Relaxed structures: Rh6FeIr

In Rh6FeIr, every Rh atom was replaced by Ni or Pt. Each began in the structure of Rh6FeIr, and the atoms and the lattice relaxed within its symmetry.

Rh6FeIr (P-3m1), spin-polarized, relaxed in r2SCAN (VASP):
{"group": "P-3m1", "cell": {"a": 5.414, "c": 8.662}, "sites": [["Fe", "2d", "1/3", "2/3", 0.6243], ["Ir", "2d", "1/3", "2/3", 0.1265], ["Rh", "6i", 0.1667, 0.3334, 0.8726], ["Rh", "6i", 0.1679, 0.3359, 0.3762]]}

Rh6FeIr (P-3m1), spin-polarized, relaxed in PBEsol (VASP):
{"group": "P-3m1", "cell": {"a": 5.372, "c": 8.591}, "sites": [["Fe", "2d", "1/3", "2/3", 0.6237], ["Ir", "2d", "1/3", "2/3", 0.1265], ["Rh", "6i", 0.1667, 0.3334, 0.8727], ["Rh", "6i", 0.168, 0.3359, 0.3769]]}

Ni6FeIr (P-3m1), spin-polarized, relaxed in PBEsol (VASP):
{"group": "P-3m1", "cell": {"a": 5.006, "c": 8.141}, "sites": [["Fe", "2d", "1/3", "2/3", 0.6227], ["Ir", "2d", "1/3", "2/3", 0.127], ["Ni", "6i", 0.1655, 0.3311, 0.8714], ["Ni", "6i", 0.1661, 0.3322, 0.3779]]}

Pt6FeIr (P-3m1), spin-polarized, relaxed in PBEsol (VASP):
{"group": "P-3m1", "cell": {"a": 5.458, "c": 9.066}, "sites": [["Fe", "2d", "1/3", "2/3", 0.6214], ["Ir", "2d", "1/3", "2/3", 0.128], ["Pt", "6i", 0.1687, 0.3374, 0.378], ["Pt", "6i", 0.1688, 0.3375, 0.872]]}

Pt6FeIr (P-3m1), held on the lattice of Rh6FeIr, spin-polarized, relaxed in r2SCAN (VASP):
{"group": "P-3m1", "cell": {"a": 5.414, "c": 8.662}, "sites": [["Fe", "2d", "1/3", "2/3", 0.6224], ["Ir", "2d", "1/3", "2/3", 0.1258], ["Pt", "6i", 0.1686, 0.3372, 0.8708], ["Pt", "6i", 0.1693, 0.3386, 0.3786]]}

Pt6FeIr (P-3m1), held on the lattice of Rh6FeIr, spin-polarized, relaxed in PBEsol (VASP):
{"group": "P-3m1", "cell": {"a": 5.372, "c": 8.591}, "sites": [["Fe", "2d", "1/3", "2/3", 0.6228], ["Ir", "2d", "1/3", "2/3", 0.1263], ["Pt", "6i", 0.1687, 0.3374, 0.8712], ["Pt", "6i", 0.1692, 0.3385, 0.3787]]}
